Relaxed structures: Ti2IrSi2

Films of Ti2IrSi2 with (100) faces were cut to different thicknesses. Each has the bulk's composition, and bare surfaces. Indices refer to the conventional cell of the ordered crystal (P4/mbm). The in-plane lattice was held at the bulk's, and all atoms relaxed.

Ti2IrSi2 (P4/mbm), relaxed in N12 (VASP):
{"group": "P4/mbm", "cell": {"a": 6.082, "c": 3.857}, "sites": [["Ir", "2b", 0, 0, 0.5], ["Si", "4h", 0.136, 0.364, 0.5], ["Ti", "4g", 0.1663, 0.6663, 0]]}

The (100) surface of Ti2IrSi2 (P4/mbm), 6.1 Å film, relaxed in r2SCAN (our DFT code):
10
Lattice="6.1025 0 0 0 3.9137 0 0 0 18.0459" pbc="T T F"
Si 0.903 1.957 6.484
Ti 4.696 0 6.737
Ir 3.103 1.957 7.549
Si 5.405 1.957 8.274
Ti 1.148 0 8.362
Ti 4.199 0 9.684
Si 2.354 1.957 9.772
Ir 0.052 1.957 10.497
Ti 1.645 0 11.308
Si 3.955 1.957 11.562

The (100) surface of Ti2IrSi2 (P4/mbm), 6.1 Å film, relaxed in PBEsol (our DFT code):
10
Lattice="6.0925 0 0 0 3.8721 0 0 0 18.0459" pbc="T T F"
Si 0.895 1.936 6.491
Ti 4.705 0 6.742
Ir 3.1 1.936 7.542
Si 5.396 1.936 8.282
Ti 1.135 0 8.384
Ti 4.181 0 9.662
Si 2.35 1.936 9.764
Ir 0.054 1.936 10.504
Ti 1.659 0 11.304
Si 3.942 1.936 11.555

The (100) surface of Ti2IrSi2 (P4/mbm), 6.1 Å film, relaxed in N12 (VASP):
10
Lattice="6.0817 0 0 0 3.8572 0 0 0 18.0459" pbc="T T F"
Si 0.859 1.929 6.526
Ti 4.749 0 6.706
Ir 3.088 1.929 7.537
Si 5.371 1.929 8.291
Ti 1.138 0 8.389
Ti 4.179 0 9.657
Si 2.33 1.929 9.755
Ir 0.047 1.929 10.509
Ti 1.708 0 11.34
Si 3.9 1.929 11.52

The (100) surface of Ti2IrSi2 (P4/mbm), 9.1 Å film, relaxed in r2SCAN (our DFT code):
15
Lattice="6.1025 0 0 0 3.9137 0 0 0 21.0922" pbc="T T F"
Si 0.895 1.957 6.487
Ti 4.628 0 6.7
Ir 3.101 1.957 7.546
Si 5.389 1.957 8.262
Ti 1.032 0 8.397
Ti 4.138 0 9.569
Si 2.217 1.957 9.705
Ir 0 1.957 10.546
Si 3.885 1.957 11.387
Ti 1.964 0 11.523
Ti 5.071 0 12.695
Si 0.713 1.957 12.83
Ir 3.001 1.957 13.547
Ti 1.475 0 14.392
Si 5.208 1.957 14.605

The (100) surface of Ti2IrSi2 (P4/mbm), 9.1 Å film, relaxed in PBEsol (our DFT code):
15
Lattice="6.0925 0 0 0 3.8721 0 0 0 21.0922" pbc="T T F"
Si 0.872 1.936 6.493
Ti 4.658 0 6.707
Ir 3.086 1.936 7.542
Si 5.37 1.936 8.279
Ti 1.021 0 8.423
Ti 4.117 0 9.57
Si 2.213 1.936 9.711
Ir 0 1.936 10.546
Si 3.879 1.936 11.382
Ti 1.975 0 11.523
Ti 5.072 0 12.669
Si 0.723 1.936 12.813
Ir 3.006 1.936 13.55
Ti 1.435 0 14.385
Si 5.221 1.936 14.599

The (100) surface of Ti2IrSi2 (P4/mbm), 9.1 Å film, relaxed in N12 (VASP):
15
Lattice="6.0817 0 0 0 3.8572 0 0 0 21.0922" pbc="T T F"
Si 0.842 1.929 6.531
Ti 4.713 0 6.676
Ir 3.079 1.929 7.542
Si 5.351 1.929 8.289
Ti 1.035 0 8.437
Ti 4.109 0 9.563
Si 2.217 1.929 9.718
Ir 0 1.929 10.546
Si 3.865 1.929 11.375
Ti 1.973 0 11.529
Ti 5.047 0 12.655
Si 0.731 1.929 12.804
Ir 3.003 1.929 13.551
Ti 1.369 0 14.416
Si 5.24 1.929 14.561

The (100) surface of Ti2IrSi2 (P4/mbm), 12.2 Å film, relaxed in r2SCAN (our DFT code):
20
Lattice="6.1025 0 0 0 3.9137 0 0 0 24.1385" pbc="T T F"
Si 0.916 1.957 6.484
Ti 4.645 0 6.694
Ir 3.117 1.957 7.548
Si 5.408 1.957 8.254
Ti 1.05 0 8.393
Ti 4.151 0 9.552
Si 2.219 1.957 9.705
Ir 0.002 1.957 10.543
Si 3.887 1.957 11.382
Ti 2.067 0 11.535
Ti 5.118 0 12.604
Si 0.836 1.957 12.757
Ir 3.053 1.957 13.595
Si 5.27 1.957 14.434
Ti 1.1 0 14.587
Ti 4.101 0 15.746
Si 2.356 1.957 15.884
Ir 0.066 1.957 16.59
Ti 1.594 0 17.445
Si 3.967 1.957 17.655

The (100) surface of Ti2IrSi2 (P4/mbm), 12.2 Å film, relaxed in PBEsol (our DFT code):
20
Lattice="6.0925 0 0 0 3.8721 0 0 0 24.1385" pbc="T T F"
Si 0.894 1.936 6.492
Ti 4.686 0 6.702
Ir 3.105 1.936 7.545
Si 5.39 1.936 8.276
Ti 1.038 0 8.423
Ti 4.128 0 9.55
Si 2.219 1.936 9.712
Ir 0.006 1.936 10.547
Si 3.886 1.936 11.381
Ti 2.063 0 11.534
Ti 5.109 0 12.605
Si 0.84 1.936 12.757
Ir 3.053 1.936 13.592
Si 5.265 1.936 14.427
Ti 1.082 0 14.589
Ti 4.085 0 15.716
Si 2.344 1.936 15.862
Ir 0.059 1.936 16.593
Ti 1.639 0 17.437
Si 3.94 1.936 17.647

The (100) surface of Ti2IrSi2 (P4/mbm), 12.2 Å film, relaxed in N12 (VASP):
20
Lattice="6.0817 0 0 0 3.8572 0 0 0 24.1385" pbc="T T F"
Si 0.863 1.929 6.533
Ti 4.74 0 6.671
Ir 3.096 1.929 7.545
Si 5.37 1.929 8.288
Ti 1.047 0 8.443
Ti 4.114 0 9.539
Si 2.221 1.929 9.72
Ir 0.005 1.929 10.551
Si 3.871 1.929 11.374
Ti 2.041 0 11.543
Ti 5.082 0 12.596
Si 0.83 1.929 12.764
Ir 3.046 1.929 13.587
Si 5.261 1.929 14.419
Ti 1.073 0 14.6
Ti 4.088 0 15.695
Si 2.329 1.929 15.85
Ir 0.055 1.929 16.593
Ti 1.699 0 17.467
Si 3.903 1.929 17.606
